Relaxed structures: YLuO3

Biaxial strain was applied to YLuO3 in the (0001) plane. Positive strain is tensile. The atoms and the rest of the lattice relaxed, so that the only stress is the imposed one.

YLuO3 (P3m1), relaxed in PBE (VASP):
{"group": "P3m1", "cell": {"a": 3.637, "c": 5.864}, "sites": [["Lu", "1a", 0, 0, 0.7452], ["O", "1a", 0, 0, 0.358], ["O", "1b", "1/3", "2/3", 0.0012], ["O", "1c", "2/3", "1/3", 0.651], ["Y", "1c", "2/3", "1/3", 0.2446]]}

YLuO3 (P3m1), relaxed in LAK (VASP):
{"group": "P3m1", "cell": {"a": 3.641, "c": 5.883}, "sites": [["Lu", "1a", 0, 0, 0.746], ["O", "1a", 0, 0, 0.3584], ["O", "1b", "1/3", "2/3", 0.9997], ["O", "1c", "2/3", "1/3", 0.6518], ["Y", "1c", "2/3", "1/3", 0.2442]]}

YLuO3 (P3m1), -3% biaxial strain in the (0001) plane, relaxed in PBE (VASP):
{"group": "P3m1", "cell": {"a": 3.528, "c": 6.06}, "sites": [["Lu", "1a", 0, 0, 0.748], ["O", "1a", 0, 0, 0.3613], ["O", "1b", "1/3", "2/3", 0.0006], ["O", "1c", "2/3", "1/3", 0.6476], ["Y", "1c", "2/3", "1/3", 0.2425]]}

YLuO3 (P3m1), -3% biaxial strain in the (0001) plane, relaxed in LAK (VASP):
{"group": "P3m1", "cell": {"a": 3.533, "c": 6.074}, "sites": [["Lu", "1a", 0, 0, 0.7491], ["O", "1a", 0, 0, 0.3613], ["O", "1b", "1/3", "2/3", 0.9986], ["O", "1c", "2/3", "1/3", 0.6482], ["Y", "1c", "2/3", "1/3", 0.2429]]}

YLuO3 (P3m1), -1.5% biaxial strain in the (0001) plane, relaxed in PBE (VASP):
{"group": "P3m1", "cell": {"a": 3.583, "c": 5.959}, "sites": [["Lu", "1a", 0, 0, 0.7463], ["O", "1a", 0, 0, 0.3598], ["O", "1b", "1/3", "2/3", 0.001], ["O", "1c", "2/3", "1/3", 0.6492], ["Y", "1c", "2/3", "1/3", 0.2438]]}

YLuO3 (P3m1), -1.5% biaxial strain in the (0001) plane, relaxed in LAK (VASP):
{"group": "P3m1", "cell": {"a": 3.587, "c": 5.976}, "sites": [["Lu", "1a", 0, 0, 0.7478], ["O", "1a", 0, 0, 0.3596], ["O", "1b", "1/3", "2/3", 0.9988], ["O", "1c", "2/3", "1/3", 0.6497], ["Y", "1c", "2/3", "1/3", 0.2441]]}

YLuO3 (P3m1), +1.5% biaxial strain in the (0001) plane, relaxed in PBE (VASP):
{"group": "P3m1", "cell": {"a": 3.692, "c": 5.77}, "sites": [["Lu", "1a", 0, 0, 0.7446], ["O", "1a", 0, 0, 0.3559], ["O", "1b", "1/3", "2/3", 0.0014], ["O", "1c", "2/3", "1/3", 0.6529], ["Y", "1c", "2/3", "1/3", 0.2451]]}

YLuO3 (P3m1), +1.5% biaxial strain in the (0001) plane, relaxed in LAK (VASP):
{"group": "P3m1", "cell": {"a": 3.696, "c": 5.787}, "sites": [["Lu", "1a", 0, 0, 0.7456], ["O", "1a", 0, 0, 0.3561], ["O", "1b", "1/3", "2/3", 0.9995], ["O", "1c", "2/3", "1/3", 0.6542], ["Y", "1c", "2/3", "1/3", 0.2447]]}

YLuO3 (P3m1), +3% biaxial strain in the (0001) plane, relaxed in PBE (VASP):
{"group": "P3m1", "cell": {"a": 3.747, "c": 5.673}, "sites": [["Lu", "1a", 0, 0, 0.7446], ["O", "1a", 0, 0, 0.3535], ["O", "1b", "1/3", "2/3", 0.0014], ["O", "1c", "2/3", "1/3", 0.6552], ["Y", "1c", "2/3", "1/3", 0.2453]]}

YLuO3 (P3m1), +3% biaxial strain in the (0001) plane, relaxed in LAK (VASP):
{"group": "P3m1", "cell": {"a": 3.751, "c": 5.687}, "sites": [["Lu", "1a", 0, 0, 0.7456], ["O", "1a", 0, 0, 0.3537], ["O", "1b", "1/3", "2/3", 0.9997], ["O", "1c", "2/3", "1/3", 0.6565], ["Y", "1c", "2/3", "1/3", 0.2445]]}

YLuO3 (P3m1), +3% biaxial strain in the (0001) plane, other dimensions held, relaxed in PBE (VASP):
{"group": "P3m1", "cell": {"a": 3.747, "c": 5.864}, "sites": [["Lu", "1a", 0, 0, 0.7411], ["O", "1a", 0, 0, 0.3568], ["O", "1b", "1/3", "2/3", 0.0027], ["O", "1c", "2/3", "1/3", 0.6523], ["Y", "1c", "2/3", "1/3", 0.2471]]}

YLuO3 (P3m1), +3% biaxial strain in the (0001) plane, other dimensions held, relaxed in LAK (VASP):
{"group": "P3m1", "cell": {"a": 3.751, "c": 5.879}, "sites": [["Lu", "1a", 0, 0, 0.7415], ["O", "1a", 0, 0, 0.3571], ["O", "1b", "1/3", "2/3", 0.0019], ["O", "1c", "2/3", "1/3", 0.654], ["Y", "1c", "2/3", "1/3", 0.2455]]}
